Computed properties of GeSnSeTe (P-6m2)

GeSnSeTe was built from CdSnSeTe (P-6m2; itself made from GaSe by substitution) by replacing Cd by Zn, then replacing Zn by Ge.

How was it computed?
r2SCAN+D3(BJ): meta-GGA DFT (VASP), gave the structure
rev-vdW-DF2: plane-wave DFT (VASP), relaxed for itself
LDA: plane-wave DFT (GPAW), at the r2SCAN+D3(BJ) geometry

Computing times, on virtual CPUs of a shared Intel Xeon server
Method | k-points | One run
r2SCAN+D3(BJ) (VASP) | 9×9×2 | not given
r2SCAN+D3(BJ) (GPAW) | 9×9×2 | 2.8 min on 6 CPUs
rev-vdW-DF2 (VASP) | 9×9×2 | not given
LDA (GPAW) | 9×9×2 | 2.2 min on 2 CPUs
One run is the wall time to compute the 8-atom cell from scratch, at fixed geometry with those k-points, plus any analysis of its bands, orbitals and charges, which differs between methods.

A machine-learned potential finds that this structure, once disturbed, distorts and gains at least 75 meV per atom. Spin-orbit coupling is left out of the properties listed below, though the crystal holds Te.

Where are the atoms?
The crystal is hexagonal (P-6m2). Its primitive cell in extended XYZ format, in Å:
8
Lattice="3.9032 0 0 -1.9516 3.3802 0 0 0 20.901" pbc="T T T"
Se 1.952 1.127 17.169
Se 1.952 1.127 3.732
Ge 1.952 1.127 8.553
Ge 1.952 1.127 12.348
Sn 0 0 2.196
Sn 0 0 18.705
Te 0 2.253 13.893
Te 0 2.253 7.008

What is known of its stability?
The polar vibrations of monochalcogenides of Ge, Sn or Pb are sensitive to the pseudopotential, the basis and, with a narrow gap or none, the k-mesh. Under one functional, two programs can differ on them by tens of cm⁻¹, and even on whether the cell is stable, so a difference between methods needn't come from the functional. At 0 K, local-orbital LDA in the program CP2K finds a vibration that is very soft or unstable.

What does the calculation predict?
Method | Band gap (eV) | Formation energy (eV/atom) | Volume per atom (Å³)
r2SCAN+D3(BJ) | 0.46 | −0.144 | 34.47
rev-vdW-DF2 | 0.02 | −0.145 | 33.99
LDA | 0.21 | n/a | n/a

In r2SCAN+D3(BJ) the gap is indirect. Local-orbital LDA in the program CP2K disagrees on the volume per atom, giving 31.25 Å³.